Relaxed structures: BBr3

Hydrostatic pressure was applied to BBr3. The atoms and the lattice relaxed at each pressure.

BBr3 (P63/m), relaxed in HSE06+D3 (VASP):
{"group": "P6_3/m", "cell": {"a": 6.669, "c": 7.234}, "sites": [["B", "2c", "1/3", "2/3", 0.25], ["Br", "6h", 0.0597, 0.3734, 0.25]]}

BBr3 (P63/m), relaxed in rVV10 (our DFT code):
{"group": "P6_3/m", "cell": {"a": 6.375, "c": 6.686}, "sites": [["B", "2c", "1/3", "2/3", 0.25], ["Br", "6h", 0.0426, 0.3565, 0.25]]}

BBr3 (P63/m), relaxed in r2SCAN+D3(BJ) (our DFT code):
{"group": "P6_3/m", "cell": {"a": 6.445, "c": 6.812}, "sites": [["B", "2c", "1/3", "2/3", 0.25], ["Br", "6h", 0.0483, 0.3632, 0.25]]}

BBr3 (P63/m), relaxed in PBEsol+D3 (GPAW):
{"group": "P6_3/m", "cell": {"a": 6.304, "c": 6.536}, "sites": [["B", "2c", "1/3", "2/3", 0.25], ["Br", "6h", 0.0396, 0.3575, 0.25]]}

BBr3 (P63/m), relaxed in vdW-DF-cx (SIESTA):
{"group": "P6_3/m", "cell": {"a": 6.249, "c": 6.485}, "sites": [["B", "2c", "1/3", "2/3", 0.25], ["Br", "6h", 0.0333, 0.352, 0.25]]}

BBr3 (P63/m), at 1 GPa, relaxed in HSE06+D3 (VASP):
{"group": "P6_3/m", "cell": {"a": 6.363, "c": 6.754}, "sites": [["B", "2c", "1/3", "2/3", 0.25], ["Br", "6h", 0.0458, 0.361, 0.25]]}

BBr3 (P63/m), at 1 GPa, relaxed in rVV10 (our DFT code):
{"group": "P6_3/m", "cell": {"a": 6.237, "c": 6.467}, "sites": [["B", "2c", "1/3", "2/3", 0.25], ["Br", "6h", 0.035, 0.3516, 0.25]]}

BBr3 (P63/m), at 1 GPa, relaxed in r2SCAN+D3(BJ) (our DFT code):
{"group": "P6_3/m", "cell": {"a": 6.261, "c": 6.522}, "sites": [["B", "2c", "1/3", "2/3", 0.25], ["Br", "6h", 0.0387, 0.3564, 0.25]]}

BBr3 (P63/m), at 1 GPa, relaxed in PBEsol+D3 (GPAW):
{"group": "P6_3/m", "cell": {"a": 6.163, "c": 6.33}, "sites": [["B", "2c", "1/3", "2/3", 0.25], ["Br", "6h", 0.0324, 0.3518, 0.25]]}

BBr3 (P63/m), at 1 GPa, relaxed in vdW-DF-cx (SIESTA):
{"group": "P6_3/m", "cell": {"a": 6.127, "c": 6.286}, "sites": [["B", "2c", "1/3", "2/3", 0.25], ["Br", "6h", 0.0265, 0.3474, 0.25]]}

BBr3 (P63/m), at 2 GPa, relaxed in HSE06+D3 (VASP):
{"group": "P6_3/m", "cell": {"a": 6.218, "c": 6.511}, "sites": [["B", "2c", "1/3", "2/3", 0.25], ["Br", "6h", 0.0386, 0.3554, 0.25]]}

BBr3 (P63/m), at 2 GPa, relaxed in rVV10 (our DFT code):
{"group": "P6_3/m", "cell": {"a": 6.146, "c": 6.324}, "sites": [["B", "2c", "1/3", "2/3", 0.25], ["Br", "6h", 0.0301, 0.3483, 0.25]]}

BBr3 (P63/m), at 2 GPa, relaxed in r2SCAN+D3(BJ) (our DFT code):
{"group": "P6_3/m", "cell": {"a": 6.154, "c": 6.353}, "sites": [["B", "2c", "1/3", "2/3", 0.25], ["Br", "6h", 0.0332, 0.3522, 0.25]]}

BBr3 (P63/m), at 2 GPa, relaxed in PBEsol+D3 (GPAW):
{"group": "P6_3/m", "cell": {"a": 6.07, "c": 6.193}, "sites": [["B", "2c", "1/3", "2/3", 0.25], ["Br", "6h", 0.0278, 0.3479, 0.25]]}

BBr3 (P63/m), at 2 GPa, relaxed in vdW-DF-cx (SIESTA):
{"group": "P6_3/m", "cell": {"a": 6.051, "c": 6.149}, "sites": [["B", "2c", "1/3", "2/3", 0.25], ["Br", "6h", 0.0227, 0.3443, 0.25]]}

BBr3 (P63/m), at 3 GPa, relaxed in HSE06+D3 (VASP):
{"group": "P6_3/m", "cell": {"a": 6.119, "c": 6.346}, "sites": [["B", "2c", "1/3", "2/3", 0.25], ["Br", "6h", 0.0335, 0.3515, 0.25]]}

BBr3 (P63/m), at 3 GPa, relaxed in rVV10 (our DFT code):
{"group": "P6_3/m", "cell": {"a": 6.079, "c": 6.216}, "sites": [["B", "2c", "1/3", "2/3", 0.25], ["Br", "6h", 0.0265, 0.346, 0.25]]}

BBr3 (P63/m), at 3 GPa, relaxed in r2SCAN+D3(BJ) (our DFT code):
{"group": "P6_3/m", "cell": {"a": 6.076, "c": 6.229}, "sites": [["B", "2c", "1/3", "2/3", 0.25], ["Br", "6h", 0.0292, 0.3492, 0.25]]}

BBr3 (P63/m), at 3 GPa, relaxed in PBEsol+D3 (GPAW):
{"group": "P6_3/m", "cell": {"a": 5.998, "c": 6.089}, "sites": [["B", "2c", "1/3", "2/3", 0.25], ["Br", "6h", 0.0242, 0.3448, 0.25]]}

BBr3 (P63/m), at 3 GPa, relaxed in vdW-DF-cx (SIESTA):
{"group": "P6_3/m", "cell": {"a": 5.99, "c": 6.049}, "sites": [["B", "2c", "1/3", "2/3", 0.25], ["Br", "6h", 0.0195, 0.3417, 0.25]]}

BBr3 (P63/m), at 4 GPa, relaxed in HSE06+D3 (VASP):
{"group": "P6_3/m", "cell": {"a": 6.046, "c": 6.224}, "sites": [["B", "2c", "1/3", "2/3", 0.25], ["Br", "6h", 0.0298, 0.3485, 0.25]]}

BBr3 (P63/m), at 4 GPa, relaxed in rVV10 (our DFT code):
{"group": "P6_3/m", "cell": {"a": 6.021, "c": 6.126}, "sites": [["B", "2c", "1/3", "2/3", 0.25], ["Br", "6h", 0.0236, 0.3437, 0.25]]}

BBr3 (P63/m), at 4 GPa, relaxed in r2SCAN+D3(BJ) (our DFT code):
{"group": "P6_3/m", "cell": {"a": 6.014, "c": 6.131}, "sites": [["B", "2c", "1/3", "2/3", 0.25], ["Br", "6h", 0.026, 0.3468, 0.25]]}

BBr3 (P63/m), at 4 GPa, relaxed in PBEsol+D3 (GPAW):
{"group": "P6_3/m", "cell": {"a": 5.939, "c": 6.003}, "sites": [["B", "2c", "1/3", "2/3", 0.25], ["Br", "6h", 0.0212, 0.3423, 0.25]]}

BBr3 (P63/m), at 4 GPa, relaxed in vdW-DF-cx (SIESTA):
{"group": "P6_3/m", "cell": {"a": 5.941, "c": 5.968}, "sites": [["B", "2c", "1/3", "2/3", 0.25], ["Br", "6h", 0.0169, 0.3399, 0.25]]}
